Relaxed structures: Li3Al2Bi2

Biaxial strain was applied to Li3Al2Bi2 in the (100) plane. Positive strain is tensile. Indices refer to the conventional cell of the ordered crystal (C2/m). The atoms and the rest of the lattice relaxed, so that the only stress is the imposed one.

Li3Al2Bi2 (C2/m), unstable to distortion according to a learned potential, relaxed in PBEsol (GPAW):
{"group": "C2/m", "cell": {"a": 16.669, "b": 4.524, "c": 4.365, "beta": 103.34}, "sites": [["Al", "4i", 0.1991, 0.5, 0.9583], ["Bi", "4i", 0.0907, 0.5, 0.3701], ["Li", "2a", 0, 0, 0], ["Li", "4i", 0.1916, 0, 0.449]]}

Li3Al2Bi2 (C2/m), -0.8% biaxial strain in the (100) plane, relaxed in PBEsol (GPAW):
{"group": "C2/m", "cell": {"a": 16.761, "b": 4.488, "c": 4.331, "beta": 103.05}, "sites": [["Al", "4i", 0.199, 0.5, 0.959], ["Bi", "4i", 0.0906, 0.5, 0.3721], ["Li", "2a", 0, 0, 0], ["Li", "4i", 0.1918, 0, 0.4493]]}

Li3Al2Bi2 (C2/m), -1.6% biaxial strain in the (100) plane, relaxed in PBEsol (GPAW):
{"group": "C2/m", "cell": {"a": 16.859, "b": 4.452, "c": 4.296, "beta": 102.73}, "sites": [["Al", "4i", 0.199, 0.5, 0.9599], ["Bi", "4i", 0.0905, 0.5, 0.3743], ["Li", "2a", 0, 0, 0], ["Li", "4i", 0.1919, 0, 0.4497]]}

Li3Al2Bi2 (C2/m), -2.4% biaxial strain in the (100) plane, relaxed in PBEsol (GPAW):
{"group": "C2/m", "cell": {"a": 16.958, "b": 4.416, "c": 4.261, "beta": 102.42}, "sites": [["Al", "4i", 0.199, 0.5, 0.9604], ["Bi", "4i", 0.0904, 0.5, 0.376], ["Li", "2a", 0, 0, 0], ["Li", "4i", 0.1919, 0, 0.45]]}

Li3Al2Bi2 (C2/m), -2.4% biaxial strain in the (100) plane, other dimensions held, relaxed in PBEsol (GPAW):
{"group": "C2/m", "cell": {"a": 16.642, "b": 4.416, "c": 4.262, "beta": 103.06}, "sites": [["Al", "4i", 0.199, 0.5, 0.9592], ["Bi", "4i", 0.089, 0.5, 0.3714], ["Li", "2a", 0, 0, 0], ["Li", "4i", 0.1916, 0, 0.4487]]}
